Relaxed structures: NaAgO

In NaAgO, one Ag atom in 8 was replaced by Mg or Co. All runs used one cell of 24 atoms, in which the atoms and the lattice relaxed.

NaAgO (Cmme), relaxed in r2SCAN:
{"group": "Cmme", "cell": {"a": 5.638, "b": 6.116, "c": 5.315}, "sites": [["Ag", "4f", 0.25, 0.25, 0.5], ["Na", "4a", 0.25, 0, 0], ["O", "4g", 0, 0.25, 0.7952]]}

NaAgO (Cmme), relaxed in r2SCAN+rVV10:
{"group": "Cmme", "cell": {"a": 5.615, "b": 6.05, "c": 5.296}, "sites": [["Ag", "4f", 0.25, 0.25, 0.5], ["Na", "4a", 0.25, 0, 0], ["O", "4g", 0, 0.25, 0.7961]]}

Mg substituting for Ag in NaAgO (Cmme), 1 in 8, relaxed in r2SCAN:
{"group": "C2/m", "cell": {"a": 10.771, "b": 12.185, "c": 7.723, "beta": 133.19}, "sites": [["Ag", "2b", 0, 0.5, 0], ["Ag", "4f", 0.25, 0.25, 0.5], ["Ag", "4g", 0, 0.2498, 0], ["Ag", "4i", 0.2496, 0.5, 0.5042], ["Mg", "2a", 0, 0, 0], ["Na", "4h", 0, 0.124, 0.5], ["Na", "4h", 0, 0.3741, 0.5], ["Na", "8j", 0.2442, 0.3736, 0.9979], ["O", "4i", 0.0227, 0.5, 0.7508], ["O", "4i", 0.0261, 0, 0.7761], ["O", "8j", 0.2285, 0.2507, 0.7523]]}

Mg substituting for Ag in NaAgO (Cmme), 1 in 8, relaxed in PBEsol:
{"group": "C2/m", "cell": {"a": 10.741, "b": 12.203, "c": 7.714, "beta": 133.35}, "sites": [["Ag", "2b", 0, 0.5, 0], ["Ag", "4f", 0.25, 0.25, 0.5], ["Ag", "4g", 0, 0.249, 0], ["Ag", "4i", 0.2498, 0, 0.4968], ["Mg", "2a", 0, 0, 0], ["Na", "4h", 0, 0.1243, 0.5], ["Na", "4h", 0, 0.3746, 0.5], ["Na", "8j", 0.244, 0.3736, 0.9993], ["O", "4i", 0.0201, 0.5, 0.7506], ["O", "4i", 0.0243, 0, 0.7726], ["O", "8j", 0.2306, 0.252, 0.7524]]}

Mg substituting for Ag in NaAgO (Cmme), 1 in 8, relaxed in r2SCAN+rVV10:
{"group": "C2/m", "cell": {"a": 10.738, "b": 12.053, "c": 7.696, "beta": 133.22}, "sites": [["Ag", "2d", 0, 0.5, 0.5], ["Ag", "4e", 0.25, 0.25, 0], ["Ag", "4h", 0, 0.2501, 0.5], ["Ag", "4i", 0.2496, 0.5, 0.0038], ["Mg", "2c", 0, 0, 0.5], ["Na", "4g", 0, 0.1238, 0], ["Na", "4g", 0, 0.374, 0], ["Na", "8j", 0.2444, 0.3737, 0.4981], ["O", "4i", 0.0229, 0.5, 0.2507], ["O", "4i", 0.0262, 0, 0.2754], ["O", "8j", 0.228, 0.2507, 0.2523]]}

Co substituting for Ag in NaAgO (Cmme), 1 in 8, spin-polarized, relaxed in r2SCAN:
{"group": "C2/m", "cell": {"a": 10.576, "b": 12.263, "c": 7.533, "beta": 132.07}, "sites": [["Ag", "2b", 0, 0.5, 0], ["Ag", "4f", 0.25, 0.25, 0.5], ["Ag", "4g", 0, 0.2527, 0], ["Ag", "4i", 0.2472, 0.5, 0.5155], ["Co", "2a", 0, 0, 0], ["Na", "4h", 0, 0.1218, 0.5], ["Na", "4h", 0, 0.3696, 0.5], ["Na", "8j", 0.2494, 0.3759, 0.99], ["O", "4i", 0.021, 0, 0.7789], ["O", "4i", 0.023, 0.5, 0.7461], ["O", "8j", 0.2256, 0.243, 0.7514]]}

Co substituting for Ag in NaAgO (Cmme), 1 in 8, spin-polarized, relaxed in PBEsol:
{"group": "C2/m", "cell": {"a": 10.511, "b": 12.335, "c": 7.476, "beta": 131.96}, "sites": [["Ag", "2b", 0, 0.5, 0], ["Ag", "4f", 0.25, 0.25, 0.5], ["Ag", "4g", 0, 0.2544, 0], ["Ag", "4i", 0.2469, 0.5, 0.5195], ["Co", "2a", 0, 0, 0], ["Na", "4h", 0, 0.1219, 0.5], ["Na", "4h", 0, 0.3686, 0.5], ["Na", "8j", 0.2498, 0.1241, 0.0122], ["O", "4i", 0.0198, 0, 0.7812], ["O", "4i", 0.0215, 0.5, 0.7452], ["O", "8j", 0.2273, 0.2415, 0.7523]]}

Co substituting for Ag in NaAgO (Cmme), 1 in 8, spin-polarized, relaxed in r2SCAN+rVV10:
{"group": "C2/m", "cell": {"a": 10.541, "b": 12.127, "c": 7.501, "beta": 132.08}, "sites": [["Ag", "2d", 0, 0.5, 0.5], ["Ag", "4e", 0.25, 0.25, 0], ["Ag", "4h", 0, 0.2522, 0.5], ["Ag", "4i", 0.2471, 0.5, 0.0152], ["Co", "2c", 0, 0, 0.5], ["Na", "4g", 0, 0.1213, 0], ["Na", "4g", 0, 0.3692, 0], ["Na", "8j", 0.2491, 0.376, 0.4898], ["O", "4i", 0.0213, 0, 0.2784], ["O", "4i", 0.0235, 0.5, 0.246], ["O", "8j", 0.2251, 0.2428, 0.2514]]}
